Relaxed structures: HfTiO4

One point defect at a time was put into HfTiO4: Hf vacancy; Li interstitial. The perfect cell has 24 atoms. Its lattice was held, and the atoms relaxed.

A neutral Hf vacancy in HfTiO4 (P-421m), 24-atom cell, spin-polarized, relaxed in PBEsol (VASP):
23
Lattice="-4.7035 4.7035 0 -4.7035 -4.7035 0 4.7035 0 6.1493" pbc="T T T"
O -1.152 1.2 0.277
O -3.796 -1.445 0.649
O -3.728 3.326 0.632
Ti -6.951 0.104 0.739
Ti -2.523 -0.172 0.84
O -5.63 1.425 0.806
O -3.246 -3.988 2.238
O -6.34 -0.895 2.238
O -1.433 -0.88 2.234
O -3.231 0.919 2.234
Hf -4.572 2.483 2.267
O -0.855 -3.207 3.802
Hf -2.367 -0.016 3.847
Hf 2.442 0.09 3.922
O -3.786 -1.435 3.971
O 0.939 -1.413 3.976
O -0.958 1.394 4.162
Ti 0.075 2.426 5.286
Ti 0.042 -2.31 5.439
O -1.402 -0.957 5.446
O -3.309 0.949 5.446
O 1.387 0.928 5.497
O -1.423 3.738 5.497

A neutral Li interstitial in HfTiO4 (P-421m), 24-atom cell, spin-polarized, relaxed in PBEsol (VASP):
{"group": "I-4", "cell": {"a": 6.652, "c": 12.299}, "sites": [["Hf", "8g", 0.2433, 0.2437, 0.8142], ["Li", "2a", 0, 0, 0], ["O", "8g", 0.0498, 0.7494, 0.0547], ["O", "8g", 0.0518, 0.7537, 0.5593], ["O", "8g", 0.0526, 0.7505, 0.3166], ["O", "8g", 0.0631, 0.7506, 0.8186], ["Ti", "8g", 0.2359, 0.7609, 0.438]]}
